C5Ge4Si3 (P3m1)

C5Ge4Si3 was derived from Sn5Ge4Si3 (P3m1; itself made from Ge by substitution) by replacing Sn by C.

How was it computed?
Our DFT code relaxed the cell in r2SCAN, with our DFT code's soft PAW datasets, plane waves to 500 eV, Gaussian smearing of 0.1 eV. A copy was also relaxed with PBEsol (our DFT code) and the machine-learned potential PET-OMat-S.

Computing times, on virtual CPUs of a shared AMD EPYC server
Method | k-points | One run
r2SCAN (our DFT code) | 10×10×2 | 56 s on 1 CPU
r2SCAN (VASP) | 10×10×2 | not given
PBEsol (our DFT code) | 10×10×2 | 37 s on 1 CPU
OFR2 (VASP) | 10×10×2 | not given
r2SCAN+SOC (our DFT code) | 10×10×2 | 1.7 min on 1 CPU
HSE06 (VASP) | 10×10×2 | not given
sX-LDA (VASP) | 6×6×1 | not given
PET-OMat-S | n/a | under 1 s on 1 CPU
One run is the wall time to compute the 12-atom cell from scratch, at fixed geometry with those k-points, plus any analysis of its bands, orbitals and charges, which differs between methods. HSE06 (VASP) takes its exact exchange from every second k-point along each axis.

An atom moved by 1.9 Å as the cell relaxed, so its bonds may not be those that it was built with. The cell's proportions changed by 26% as it relaxed. A machine-learned potential finds that this structure, once disturbed, distorts and gains at least 89 meV per atom. The formation energy's elemental references include diamond-cubic C. The density of states is a broadened average over interpolated bands, and can be 20% or more from the value at the Fermi level itself.

What does the calculation predict?
Property | r2SCAN | PBEsol | PET-OMat-S
Formation energy (eV/atom) | 0.631 | 0.562 | 0.585
Volume per atom (Å³) | 12.69 | 12.59 | 13.01
Density of states within 0.4 eV of E_F (states/eV per atom) | 0.14 | 0.19 | n/a

It has no band gap in r2SCAN, and the states at the Fermi level are mainly Ge p and Si p. It has none in HSE06 either. The tight-binding model GFN1-xTB has no result, as it relaxes the crystal to another structure.

What is known of its stability?
At 0 K, PBEsol finds it unstable, with imaginary vibration at the zone centre (down to 36i cm⁻¹). In r2SCAN it is unstable against its elements.

Where are the atoms?
The crystal is trigonal (P3m1). Its primitive cell in POSCAR format:
C5Ge4Si3
1.0
3.0474 0 0
-1.5237 2.6391 0
0 0 18.9334
Si Ge C
3 4 5
Direct
0 0 0.1788
0.6667 0.3333 0.5675
0 0 0.8141
0 0 0.43
0 0 0.6757
0.6667 0.3333 0.9099
0.6667 0.3333 0.0409
0 0 0.08
0.6667 0.3333 0.2136
0.6667 0.3333 0.2958
0 0 0.3252
0.6667 0.3333 0.4685